Tetragonal Zr2PdP3 from first principles

This crystal was built from Hf2PdSb3 (P-4m2) by replacing Hf by Zr, then replacing Sb by P.

Method
We optimised the atoms and lattice with plane-wave r2SCAN, keeping the symmetry. For comparison we relaxed it with the hybrid HSE06, PBEsol and the machine-learned potential PET-MAD-S 1.6.

Computing times, on virtual CPUs of a shared Intel Xeon server
Method | k-points | One run
r2SCAN | 11×11×5 | 89 s on 1 CPU
PBEsol | 11×11×5 | 65 s on 1 CPU
r2SCAN+SOC | 11×11×5 | 3.4 min on 1 CPU
HSE06 | 9×9×4 | 95 s on 4 CPUs
PET-MAD-S 1.6 | n/a | under 1 s on 1 CPU
PBEsol+DMFT (w2dynamics) | 10×10×4 | not given
One run is the wall time to compute the 6-atom cell from scratch, at fixed geometry with those k-points, plus any analysis of its bands, orbitals and charges, which differs between methods. DMFT's k-points and times are for primitive cells, which can have fewer atoms, and one run covers its bands and all the iterations of its loop.

The formation energy's elemental references include orthorhombic P. HSE06 tends to make a metal's bands too wide and its moments too large, so a GGA is often nearer to measurement. The density of states is a broadened average over interpolated bands, and can be 20% or more from the value at the Fermi level itself.

Structure
The crystal is tetragonal (P-4m2). Its primitive cell in fractional coordinates:
a, b, c = 3.601, 3.601, 8.02 Å; α, β, γ = 90°, 90°, 90°
Pd 0 0 0
P 0.5 0.5 0
P 0 0.5 0.6237
P 0.5 0 0.3763
Zr 0 0.5 0.2814
Zr 0.5 0 0.7186

Stability
At 0 K, r2SCAN finds no imaginary vibration at the zone centre, though PET-MAD-S 1.6 finds it unstable, with imaginary vibration in a supercell of 24 atoms (down to 44i cm⁻¹).

Properties
Property | r2SCAN | HSE06 | PBEsol | PET-MAD-S 1.6
Formation energy (eV/atom) | −1.023 | −1.054 | −0.996 | −1.033
Volume per atom (Å³) | 17.33 | 17.07 | 16.76 | 17.47
Bulk modulus (GPa) | n/a | n/a | 149 | 125
Density of states at E_F (states/eV per atom) | 0.32 | 0.25 | 0.35 | n/a
Shear modulus (GPa) | n/a | n/a | 46 | 30
Debye temperature from elasticity (K) | n/a | n/a | 352 | 291
Highest phonon at Γ (cm⁻¹) | 319 | 330 | 330 | 322

It has no band gap in r2SCAN, and the states at the Fermi level are mainly P p and Zr d. It has none in HSE06 either. Dynamical mean-field theory (PBEsol+DMFT in w2dynamics; U = 5.1 eV and J = 0.7 eV on Pd d; a static U of 2 eV on P p) describes the paramagnet at 600 K. Such results depend on U and J, and some true Mott insulators stay metals. The paramagnet is a Fermi liquid. It has a mass enhancement of 1.0 and no large unscreened d moment.